Relaxed structures: TiAl

One point defect at a time was put into TiAl: Al vacancy; Ti vacancy; Al-on-Ti antisite. The perfect cell has 36 atoms. Its lattice was held, and the atoms relaxed.

A neutral Al vacancy in TiAl (P-6m2), 36-atom cell, relaxed in PBEsol (VASP):
{"group": "P-6m2", "cell": {"a": 8.538, "c": 9.233}, "sites": [["Al", "1b", 0, 0, 0.5], ["Al", "1c", "1/3", "2/3", 0], ["Al", "1d", "1/3", "2/3", 0.5], ["Al", "1e", "2/3", "1/3", 0], ["Al", "1f", "2/3", "1/3", 0.5], ["Al", "6l", 0.3351, 0.0017, 0], ["Al", "6m", 0.0005, 0.3329, 0.5], ["Ti", "6n", 0.1096, 0.5548, 0.2506], ["Ti", "6n", 0.1123, 0.2246, 0.2503], ["Ti", "6n", 0.4431, 0.2216, 0.2507]]}

A neutral Ti vacancy in TiAl (P-6m2), 36-atom cell, relaxed in PBEsol (VASP):
{"group": "P-6m2", "cell": {"a": 8.538, "c": 9.233}, "sites": [["Al", "6n", 0.2222, 0.4444, 0.2497], ["Al", "6n", 0.2232, 0.1116, 0.2485], ["Al", "6n", 0.5564, 0.1129, 0.2501], ["Ti", "1b", 0, 0, 0.5], ["Ti", "1c", "1/3", "2/3", 0], ["Ti", "1d", "1/3", "2/3", 0.5], ["Ti", "1e", "2/3", "1/3", 0], ["Ti", "1f", "2/3", "1/3", 0.5], ["Ti", "6l", 0.0002, 0.3404, 0], ["Ti", "6m", 0.3355, 0.0007, 0.5]]}

A neutral Al-on-Ti antisite in TiAl (P-6m2), 36-atom cell, relaxed in PBEsol (VASP):
{"group": "P-6m2", "cell": {"a": 8.538, "c": 9.233}, "sites": [["Al", "1a", 0, 0, 0], ["Al", "6n", 0.2228, 0.4456, 0.2494], ["Al", "6n", 0.227, 0.1135, 0.2518], ["Al", "6n", 0.5562, 0.1123, 0.2499], ["Ti", "1b", 0, 0, 0.5], ["Ti", "1c", "1/3", "2/3", 0], ["Ti", "1d", "1/3", "2/3", 0.5], ["Ti", "1e", "2/3", "1/3", 0], ["Ti", "1f", "2/3", "1/3", 0.5], ["Ti", "6l", 0.3404, 0.0019, 0], ["Ti", "6m", 0.0013, 0.3363, 0.5]]}
